Relaxed structures: HfSeS

The amount of Sb in HfSeS was varied, by putting it in place of one Se atom (site 1 of 2) in cells of 54, 27 and 18 atoms. In each cell the atoms and the lattice relaxed.

Sb substituting for Se (site 1 of 2) in HfSeS (Cm), 5.56% Sb, relaxed in PBE+D3(BJ):
54
Lattice="-10.9807 0 0 0 0.0652 -11.8982 5.4904 -9.4871 -5.8973" pbc="T T T"
S -5.49 -7.264 -16.404
Se -1.835 -7.291 -16.215
Se 1.835 -7.291 -16.215
Sb -5.49 -5.204 -13.77
Se 0 -8.395 -13.466
S -3.646 -8.433 -13.291
S 3.646 -8.433 -13.291
S -1.832 -5.228 -13.318
S 1.832 -5.228 -13.318
Hf -5.49 -9.408 -11.863
Hf -3.647 -6.31 -11.874
Hf 3.647 -6.31 -11.874
Hf 0 -6.234 -11.882
Hf -5.49 -3.05 -11.875
Hf -1.83 -3.128 -11.906
Hf 1.83 -3.128 -11.906
Hf -7.318 0.036 -11.914
Hf -3.663 0.036 -11.914
S 0 -4.144 -10.452
S -5.49 -0.947 -10.461
S -5.49 -7.317 -10.442
Se -1.814 -7.341 -10.254
Se 1.814 -7.341 -10.254
Se -7.315 -4.165 -10.277
Se -3.666 -4.165 -10.277
Se -9.161 -0.986 -10.287
Se -1.82 -0.986 -10.287
Se -5.49 -5.251 -7.563
Se 0 -8.421 -7.52
Se 0 -2.089 -7.545
S -3.653 -8.454 -7.356
S 3.653 -8.454 -7.356
S -1.834 -5.259 -7.366
S 1.834 -5.259 -7.366
S -7.347 -2.102 -7.384
S -3.634 -2.102 -7.384
Hf -3.654 -6.346 -5.976
Hf 3.654 -6.346 -5.976
Hf -5.49 -3.093 -5.983
Hf -7.323 0.013 -5.964
Hf -3.658 0.013 -5.964
Hf -5.49 -9.447 -5.907
Hf 0 -6.278 -5.924
Hf -1.828 -3.158 -5.939
Hf 1.828 -3.158 -5.939
S 0 -4.181 -4.498
S -5.49 -1.023 -4.53
Se -7.285 -4.214 -4.335
Se -3.696 -4.214 -4.335
Se -9.157 -1.028 -4.336
Se -1.824 -1.028 -4.336
Se 0 -2.103 -1.604
S -7.345 -2.116 -1.429
S -3.636 -2.116 -1.429

Sb substituting for Se (site 1 of 2) in HfSeS (Cm), 11.1% Sb, spin-polarized, relaxed in PBE+D3(BJ):
27
Lattice="5.4915 3.1421 5.9558 5.4915 -3.1421 -5.9558 0 6.3656 -5.9991" pbc="T T T"
Se 5.492 1.09 -7.614
S 3.638 4.232 -7.431
S 7.345 4.232 -7.431
Hf 5.492 -3.093 -5.959
Hf 5.492 3.242 -6.033
Hf 3.645 6.335 -5.989
Hf 7.338 6.335 -5.989
S 5.492 5.321 -4.575
S 5.492 -0.988 -4.55
Se 3.694 2.128 -4.381
Se 7.289 2.128 -4.381
Se 1.815 5.308 -4.377
Se 9.168 5.308 -4.377
Sb 5.492 1.064 -1.902
Se 5.492 7.399 -1.639
S 1.832 1.037 -1.452
S 9.151 1.037 -1.452
S 3.652 4.222 -1.459
S 7.331 4.222 -1.459
Hf 1.836 3.142 -0.069
Hf 9.147 3.142 -0.069
Hf 5.492 3.228 0.011
Hf 3.665 6.317 -0.037
Hf 7.318 6.317 -0.037
S 5.492 5.318 1.421
Se 3.655 2.119 1.598
Se 7.328 2.119 1.598

Sb substituting for Se (site 1 of 2) in HfSeS (Cm), 16.7% Sb, relaxed in PBE+D3(BJ):
18
Lattice="0 -6.3675 -0.027 5.5012 -3.2086 -5.9233 5.5012 3.2086 5.9233" pbc="T T T"
S 5.501 -7.455 -4.53
Sb 5.501 -5.265 -1.906
S 1.851 -5.315 -1.464
S 9.152 -5.315 -1.464
S 3.641 -2.125 -1.425
S 7.361 -2.125 -1.425
Hf 1.836 -3.217 -0.049
Hf 9.166 -3.217 -0.049
Hf 5.501 -3.111 0.023
Hf 3.654 -0.032 0.006
Hf 7.348 -0.032 0.006
S 5.501 -1.011 1.427
Se 3.661 -4.255 1.583
Se 7.341 -4.255 1.583
Se 1.786 -1.09 1.615
Se 9.216 -1.09 1.615
Se 5.501 1.103 4.301
Hf 5.501 -3.11 5.848
